Relaxed structures: Ge2Bi2SeTe4

Biaxial strain was applied to Ge2Bi2SeTe4 in the (001) plane. Positive strain is tensile. Indices refer to the conventional cell of the ordered crystal (Cm). The atoms and the rest of the lattice relaxed, so that the only stress is the imposed one.

Ge2Bi2SeTe4 (Cm), +1% biaxial strain in the (001) plane, relaxed in PBEsol (GPAW):
{"group": "Cm", "cell": {"a": 13.409, "b": 6.102, "c": 9.419, "beta": 133.91}, "sites": [["Bi", "2a", 0.1802, 0.5, 0.7808], ["Bi", "2a", 0.3208, 0, 0.2195], ["Ge", "2a", 0.0876, 0, 0.3658], ["Ge", "2a", 0.494, 0, 0.0011], ["Se", "2a", 0.096, 0.5, 0.3907], ["Te", "2a", 0.0055, 0, 0.0068], ["Te", "2a", 0.2133, 0, 0.8058], ["Te", "2a", 0.3082, 0.5, 0.2118], ["Te", "2a", 0.3944, 0, 0.6176]]}

Ge2Bi2SeTe4 (Cm), +2% biaxial strain in the (001) plane, relaxed in PBEsol (GPAW):
{"group": "Cm", "cell": {"a": 13.365, "b": 6.162, "c": 9.425, "beta": 133.36}, "sites": [["Bi", "2a", 0.1792, 0.5, 0.7811], ["Bi", "2a", 0.3204, 0, 0.2221], ["Ge", "2a", 0.007, 0.5, 0.0028], ["Ge", "2a", 0.4146, 0.5, 0.635], ["Se", "2a", 0.4042, 0, 0.6083], ["Te", "2a", 0.104, 0.5, 0.3802], ["Te", "2a", 0.1925, 0, 0.7909], ["Te", "2a", 0.2854, 0.5, 0.1906], ["Te", "2a", 0.4927, 0.5, 0.9889]]}

Ge2Bi2SeTe4 (Cm), +3% biaxial strain in the (001) plane, relaxed in PBEsol (GPAW):
{"group": "Cm", "cell": {"a": 13.324, "b": 6.223, "c": 9.428, "beta": 132.8}, "sites": [["Bi", "2a", 0.1794, 0.5, 0.7759], ["Bi", "2a", 0.3208, 0, 0.2193], ["Ge", "2a", 0.0831, 0, 0.3633], ["Ge", "2a", 0.4923, 0, 0.9953], ["Se", "2a", 0.0951, 0.5, 0.3912], ["Te", "2a", 0.0088, 0, 0.014], ["Te", "2a", 0.2159, 0, 0.8129], ["Te", "2a", 0.3067, 0.5, 0.2059], ["Te", "2a", 0.398, 0, 0.6222]]}

Ge2Bi2SeTe4 (Cm), +3% biaxial strain in the (001) plane, other dimensions held, relaxed in PBEsol (GPAW):
{"group": "Cm", "cell": {"a": 13.463, "b": 6.223, "c": 9.562, "beta": 133.63}, "sites": [["Bi", "2a", 0.1793, 0.5, 0.7838], ["Bi", "2a", 0.3208, 0, 0.224], ["Ge", "2a", 0.0084, 0.5, 0.0101], ["Ge", "2a", 0.4155, 0.5, 0.6349], ["Se", "2a", 0.4044, 0, 0.6037], ["Te", "2a", 0.103, 0.5, 0.3788], ["Te", "2a", 0.1933, 0, 0.7955], ["Te", "2a", 0.284, 0.5, 0.1869], ["Te", "2a", 0.4913, 0.5, 0.9823]]}
